Relaxed structures: Ga7NP6

In Ga7NP6, every P atom was replaced by As or Sb. Each began in the structure of Ga7NP6, and the atoms and the lattice relaxed within its symmetry.

Ga7NSb6 (R3m), unstable to distortion according to a learned potential, relaxed in PBEsol:
{"group": "R3m", "cell": {"a": 4.199, "c": 71.884}, "sites": [["Ga", "3a", 0, 0, 0.0022], ["Ga", "3a", 0, 0, 0.1346], ["Ga", "3a", 0, 0, 0.2857], ["Ga", "3a", 0, 0, 0.4356], ["Ga", "3a", 0, 0, 0.5691], ["Ga", "3a", 0, 0, 0.7189], ["Ga", "3a", 0, 0, 0.8523], ["N", "3a", 0, 0, 0.108], ["Sb", "3a", 0, 0, 0.249], ["Sb", "3a", 0, 0, 0.3984], ["Sb", "3a", 0, 0, 0.5325], ["Sb", "3a", 0, 0, 0.6821], ["Sb", "3a", 0, 0, 0.816], ["Sb", "3a", 0, 0, 0.9655]]}

Ga7NAs6 (R3m), held on the lattice of Ga7NP6, relaxed in r2SCAN:
{"group": "R3m", "cell": {"a": 3.775, "c": 64.552}, "sites": [["As", "3a", 0, 0, 0.0346], ["As", "3a", 0, 0, 0.1831], ["As", "3a", 0, 0, 0.3184], ["As", "3a", 0, 0, 0.467], ["As", "3a", 0, 0, 0.6025], ["As", "3a", 0, 0, 0.7508], ["Ga", "3a", 0, 0, 0.1467], ["Ga", "3a", 0, 0, 0.2819], ["Ga", "3a", 0, 0, 0.4305], ["Ga", "3a", 0, 0, 0.566], ["Ga", "3a", 0, 0, 0.7143], ["Ga", "3a", 0, 0, 0.8632], ["Ga", "3a", 0, 0, 0.9981], ["N", "3a", 0, 0, 0.8929]]}

Ga7NAs6 (R3m), held on the lattice of Ga7NP6, relaxed in PBEsol:
{"group": "R3m", "cell": {"a": 3.765, "c": 64.464}, "sites": [["As", "3a", 0, 0, 0.0345], ["As", "3a", 0, 0, 0.1831], ["As", "3a", 0, 0, 0.3184], ["As", "3a", 0, 0, 0.467], ["As", "3a", 0, 0, 0.6024], ["As", "3a", 0, 0, 0.7507], ["Ga", "3a", 0, 0, 0.1468], ["Ga", "3a", 0, 0, 0.2819], ["Ga", "3a", 0, 0, 0.4306], ["Ga", "3a", 0, 0, 0.5658], ["Ga", "3a", 0, 0, 0.7143], ["Ga", "3a", 0, 0, 0.8634], ["Ga", "3a", 0, 0, 0.9981], ["N", "3a", 0, 0, 0.8931]]}
